Orthorhombic CoNi5Si6 from first principles

The starting structure is that of NiSi (Pmmn), with 1/6 of the Ni replaced by Co in one ordered arrangement.

How was it computed?
Our DFT code relaxed the cell in PBEsol, with our DFT code's soft PAW datasets, plane waves to 420 eV, Gaussian smearing of 0.1 eV. A copy was also relaxed with the hybrid HSE06 (our DFT code) and the machine-learned potential PET-OMat-S.

Computing times, on virtual CPUs of a shared AMD EPYC server
Method | k-points | One run
PBEsol (our DFT code) | 10×9×2 | 67 s on 1 CPU
r2SCAN (our DFT code) | 10×9×2 | 70 s on 1 CPU
mBEEF (VASP) | 10×9×2 | not given
HSE06 (our DFT code) | 10×9×2 | 89 s on 4 CPUs
PET-OMat-S | n/a | under 1 s on 1 CPU
One run is the wall time to compute the 12-atom cell from scratch, at fixed geometry with those k-points, plus any analysis of its bands, orbitals and charges, which differs between methods.

PBEsol: This metal's shear constants change too much with the k-mesh or smearing to give. The properties listed below are for a state with no moment on Co or Ni. HSE06 tends to make a metal's bands too wide and its moments too large, so a GGA is often nearer to measurement. The density of states is a broadened average over interpolated bands, and can be 20% or more from the value at the Fermi level itself.

What does the calculation predict?
Method | Formation energy (eV/atom) | Volume per atom (Å³) | Bulk modulus (GPa) | Density of states within 0.4 eV of E_F (states/eV per atom)
PBEsol | −0.558 | 11.23 | 191 | 0.28
HSE06 | −0.452 | 11.20 | n/a | 0.15
PET-OMat-S | −0.458 | 11.52 | 182 | n/a

It has no band gap in PBEsol, and the states at the Fermi level are mainly Ni d and Co d. It has none in HSE06 either. The hybrid HSE12s+SOC in our DFT code has no result, as it relaxes the crystal to another structure.

What is known of its stability?
At 0 K, PBEsol finds no imaginary vibration at the zone centre, though PET-OMat-S finds it unstable, with imaginary vibration in a supercell of 48 atoms (down to 55i cm⁻¹).

Where are the atoms?
The crystal is orthorhombic (Pmm2). Its primitive cell in POSCAR format:
CoNi5Si6
1.0
2.9525 0 0
0 3.2567 0
0 0 14.0177
Si Co Ni
6 1 5
Direct
0 0 0.053
0.5 0.5 0.2827
0 0 0.3875
0.5 0.5 0.6118
0 0 0.7187
0.5 0.5 0.9471
0.5 0.5 0.4458
0 0 0.2177
0.5 0.5 0.1139
0 0 0.5548
0 0 0.8855
0.5 0.5 0.7814